Trigonal Zn2HfSnO6 from first principles

The starting structure is that of ZnSnO3 (R3c), with 1/2 of the Sn replaced by Hf in one ordered arrangement.

Method
Our DFT code relaxed the cell in PBE, with our DFT code's soft PAW datasets, plane waves to 420 eV, Gaussian smearing of 0.02 eV. That geometry also served for the hybrid HSE06@PBE (GPAW) and optB86b-vdW+U (VASP; U = 5 eV on Zn d). A copy was also relaxed with the machine-learned potential SevenNet-l3i5.

Computing times, on virtual CPUs of a shared Intel Xeon (Granite Rapids) server
Method | k-points | One run
PBE (our DFT code) | 6×6×6 | 63 s on 1 CPU
optB86b-vdW+U (VASP) | 6×6×6 | not given
r2SCAN (our DFT code) | 6×6×6 | 59 s on 1 CPU
HSE06@PBE (GPAW) | 3×3×3 | not given
SevenNet-l3i5 | n/a | under 1 s on 1 CPU
One run is the wall time to compute the 10-atom cell from scratch, at fixed geometry with those k-points, plus any analysis of its bands, orbitals and charges, which differs between methods.

A review of the runs doubts the band gap from HSE06@PBE (GPAW), as the step to a band edge, which was taken from another method's bands, may not hold here.

Properties
Property | Method and value
Band gap (eV) | PBE gives 2.51, HSE06@PBE gives 4.27, optB86b-vdW+U gives 2.73
Formation energy (eV/atom) | PBE gives −2.031, SevenNet-l3i5 gives −2.081
Volume per atom (Å³) | PBE gives 11.86, SevenNet-l3i5 gives 11.82
Bulk modulus (GPa) | PBE gives 123, SevenNet-l3i5 gives 163
Harmonic-mean electron mass (m_e) | PBE gives 0.283, optB86b-vdW+U gives 0.290
Shear modulus (GPa) | PBE gives 75, SevenNet-l3i5 gives 70
Debye temperature from elasticity (K) | PBE gives 464, SevenNet-l3i5 gives 450
Highest TO phonon at Γ (cm⁻¹) | PBE gives 691, SevenNet-l3i5 gives 698

In PBE the gap is nearly direct; the valence edge is mainly O p.

Stability
At 0 K, PBE finds no imaginary vibration at the zone centre.

Structure
Trigonal, R3 (No. 146, hexagonal axes), with a = 5.340 Å, c = 14.409 Å
O 9b (0.3646, 0.0142, 0.2417), 9b (0.3144, 0.3504, 0.0728)
Zn 3a (0, 0, 0.2842), 3a (0, 0, 0.7680)
Sn 3a (0, 0, 0.9984)
Hf 3a (0, 0, 0.5028)

Hf has 6 O at 2.06 to 2.15 Å; Sn has 6 O at 2.08 to 2.11 Å.